Crystal record: ScIn3S6 (P21/m)

The starting structure is a calculated one from the Alexandria database (agm003578318).

HSE06: hybrid DFT (our DFT code), gave the structure
r2SCAN: meta-GGA DFT (our DFT code), relaxed for itself
PET-OMat-S: machine-learned potential, relaxed for itself

Computing times, on virtual CPUs of a shared AMD EPYC server
Method | k-points | One run
HSE06 (our DFT code) | 2×6×2 | 2.1 min on 2 CPUs
HSE06 (VASP) | 2×5×2 | not given
r2SCAN (our DFT code) | 2×6×2 | 76 s on 1 CPU
r2SCAN+D3(BJ)-ATM (our DFT code) | 2×6×2 | 60 s on 1 CPU
HISS (our DFT code) | 2×5×2 | 2.4 min on 2 CPUs
PET-OMat-S | n/a | under 1 s on 1 CPU
One run is the wall time to compute the 20-atom cell from scratch, at fixed geometry with those k-points, plus any analysis of its bands, orbitals and charges, which differs between methods. Semilocal runs correct the energies, forces and stresses of HSE06 (VASP) and HISS (our DFT code) for a coarse k-mesh, and a single run's time leaves them out.

The formation energy's elemental references include the S8 molecule.

The crystal is monoclinic (P21/m). Its primitive cell in POSCAR format:
ScIn3S6
1.0
10.6121 0 -0.0199
0 3.7974 0
-4.0116 0 10.3623
S Sc In
12 2 6
Direct
0.1061 0.75 0.4526
0.8939 0.25 0.5474
0.2395 0.75 0.8066
0.7605 0.25 0.1934
0.5648 0.75 0.3978
0.4352 0.25 0.6022
0.5958 0.75 0.9288
0.4042 0.25 0.0712
0.7688 0.75 0.7555
0.2312 0.25 0.2445
0.9607 0.75 0.0924
0.0393 0.25 0.9076
0.1897 0.75 0.0445
0.8103 0.25 0.9555
0.3346 0.75 0.4308
0.6654 0.25 0.5692
0.5906 0.75 0.1655
0.4094 0.25 0.8345
0.9846 0.75 0.7028
0.0154 0.25 0.2972

Property | HSE06 | r2SCAN | PET-OMat-S
Band gap (eV) | 2.11 | 1.62 | n/a
Formation energy (eV/atom) | −0.961 | −1.065 | −0.814
Volume per atom (Å³) | 20.86 | 20.99 | 21.53
Bulk modulus (GPa) | n/a | n/a | 57

In HSE06 the gap is indirect; the conduction edge is mainly In s and S s. LDA in the program GPAW disagrees on the band gap, giving 1.02 eV. Local-orbital LDA in the program SIESTA disagrees on the band gap, giving 1.03 eV.

At 0 K, PBEsol in our DFT code finds no imaginary vibration at the zone centre.